Relaxed structures: HfZr3C4

Biaxial strain was applied to HfZr3C4 in the (001) plane. Positive strain is tensile. The atoms and the rest of the lattice relaxed, so that the only stress is the imposed one.

HfZr3C4 (P4/mmm), -1% biaxial strain in the (001) plane, relaxed in PBEsol (VASP):
{"group": "P4/mmm", "cell": {"a": 3.258, "c": 9.35}, "sites": [["C", "1c", 0.5, 0.5, 0], ["C", "1d", 0.5, 0.5, 0.5], ["C", "2g", 0, 0, 0.252], ["Hf", "1b", 0, 0, 0.5], ["Zr", "1a", 0, 0, 0], ["Zr", "2h", 0.5, 0.5, 0.2513]]}

HfZr3C4 (P4/mmm), -0.5% biaxial strain in the (001) plane, relaxed in PBEsol (VASP):
{"group": "P4/mmm", "cell": {"a": 3.275, "c": 9.331}, "sites": [["C", "1c", 0.5, 0.5, 0], ["C", "1d", 0.5, 0.5, 0.5], ["C", "2g", 0, 0, 0.252], ["Hf", "1b", 0, 0, 0.5], ["Zr", "1a", 0, 0, 0], ["Zr", "2h", 0.5, 0.5, 0.2512]]}

HfZr3C4 (P4/mmm), +0.5% biaxial strain in the (001) plane, relaxed in PBEsol (VASP):
{"group": "P4/mmm", "cell": {"a": 3.308, "c": 9.291}, "sites": [["C", "1c", 0.5, 0.5, 0], ["C", "1d", 0.5, 0.5, 0.5], ["C", "2g", 0, 0, 0.252], ["Hf", "1b", 0, 0, 0.5], ["Zr", "1a", 0, 0, 0], ["Zr", "2h", 0.5, 0.5, 0.2512]]}

HfZr3C4 (P4/mmm), +1% biaxial strain in the (001) plane, relaxed in PBEsol (VASP):
{"group": "P4/mmm", "cell": {"a": 3.324, "c": 9.272}, "sites": [["C", "1c", 0.5, 0.5, 0], ["C", "1d", 0.5, 0.5, 0.5], ["C", "2g", 0, 0, 0.252], ["Hf", "1b", 0, 0, 0.5], ["Zr", "1a", 0, 0, 0], ["Zr", "2h", 0.5, 0.5, 0.2511]]}

HfZr3C4 (P4/mmm), +1% biaxial strain in the (001) plane, other dimensions held, relaxed in PBEsol (VASP):
{"group": "P4/mmm", "cell": {"a": 3.324, "c": 9.311}, "sites": [["C", "1c", 0.5, 0.5, 0], ["C", "1d", 0.5, 0.5, 0.5], ["C", "2g", 0, 0, 0.252], ["Hf", "1b", 0, 0, 0.5], ["Zr", "1a", 0, 0, 0], ["Zr", "2h", 0.5, 0.5, 0.2512]]}
